Monoclinic ZrTi3Se8 from first principles

ZrTi3Se8 was modelled from ZrSn3Se8 (P2/m; itself made from SnSe2 by substitution) by replacing Sn by Ti.

Structure relaxed by r2SCAN+D3(BJ) in the program VASP. Relaxed separately: rev-vdW-DF2 (VASP).

Computing times, on virtual CPUs of a shared AMD EPYC server
Method | k-points | One run
r2SCAN+D3(BJ) (VASP) | 6×5×5 | 3 min on 8 CPUs
rev-vdW-DF2 (VASP) | 6×5×5 | 2.5 min on 8 CPUs
MS1 (VASP) | 6×5×5 | 7.9 min on 4 CPUs
One run is the wall time to compute the 12-atom cell from scratch, at fixed geometry with those k-points, plus any analysis of its bands, orbitals and charges, which differs between methods.

The density of states is a broadened average over interpolated bands, and can be 20% or more from the value at the Fermi level itself.

Formation energy (eV/atom): r2SCAN+D3(BJ) gives −1.360, rev-vdW-DF2 gives −1.195
Volume per atom (Å³): r2SCAN+D3(BJ) gives 22.74, rev-vdW-DF2 gives 22.32
Density of states within 0.4 eV of E_F (states/eV per atom): r2SCAN+D3(BJ) gives 0.25, rev-vdW-DF2 gives 0.34

It has no band gap in r2SCAN+D3(BJ), and the states at the Fermi level are mainly Ti d and Se p.

The crystal is monoclinic (P2/m). Its primitive cell in extended XYZ format, in Å:
12
Lattice="6.0616 0 0.0031 0 7.216 0 0.005 0 6.2399" pbc="T T T"
Se 1.543 0 5.284
Se 4.521 5.342 4.202
Se 1.501 3.608 5.191
Se 4.521 1.874 4.202
Se 1.546 1.874 2.041
Se 4.523 0 0.959
Se 1.546 5.342 2.041
Se 4.565 3.608 1.052
Zr 0.002 0 3.12
Ti 0 5.393 0
Ti 0 1.823 0
Ti 0.002 3.608 3.12